Relaxed structures: HfC

Films of HfC with (110) faces were cut to different thicknesses. Each has the bulk's composition, and bare surfaces. The in-plane lattice was held at the bulk's, and all atoms relaxed.

The (110) surface of HfC (Fm-3m), 4.9 Å film, relaxed in PBEsol (VASP):
6
Lattice="3.2563 0 0 0 4.6051 0 0 0 16.2594" pbc="T T F"
C 1.628 0 6.55
Hf 1.628 2.303 6.613
Hf 0 0 8.13
C 0 2.303 8.13
Hf 1.628 2.303 9.647
C 1.628 0 9.71

The (110) surface of HfC (Fm-3m), 6.5 Å film, relaxed in PBEsol (VASP):
8
Lattice="3.2563 0 0 0 4.6051 0 0 0 17.8892" pbc="T T F"
C 1.628 0 6.611
Hf 1.628 2.303 6.64
Hf 0 0 8.044
C 0 2.303 8.039
C 1.628 0 9.85
Hf 1.628 2.303 9.845
Hf 0 0 11.25
C 0 2.303 11.278

The (110) surface of HfC (Fm-3m), 8.1 Å film, relaxed in PBEsol (VASP):
10
Lattice="3.2563 0 0 0 4.6051 0 0 0 19.5189" pbc="T T F"
C 1.628 0 6.551
Hf 1.628 2.303 6.639
Hf 0 0 8.11
C 0 2.303 8.078
C 1.628 0 9.759
Hf 1.628 2.303 9.759
Hf 0 0 11.409
C 0 2.303 11.441
Hf 1.628 2.303 12.88
C 1.628 0 12.968

The (110) surface of HfC (Fm-3m), 9.8 Å film, relaxed in PBEsol (VASP):
12
Lattice="3.2563 0 0 0 4.6051 0 0 0 21.1486" pbc="T T F"
C 1.628 0 6.58
Hf 1.628 2.303 6.651
Hf 0 0 8.098
C 0 2.303 8.068
C 1.628 0 9.781
Hf 1.628 2.303 9.808
Hf 0 0 11.341
C 0 2.303 11.368
C 1.628 0 13.081
Hf 1.628 2.303 13.051
Hf 0 0 14.497
C 0 2.303 14.569
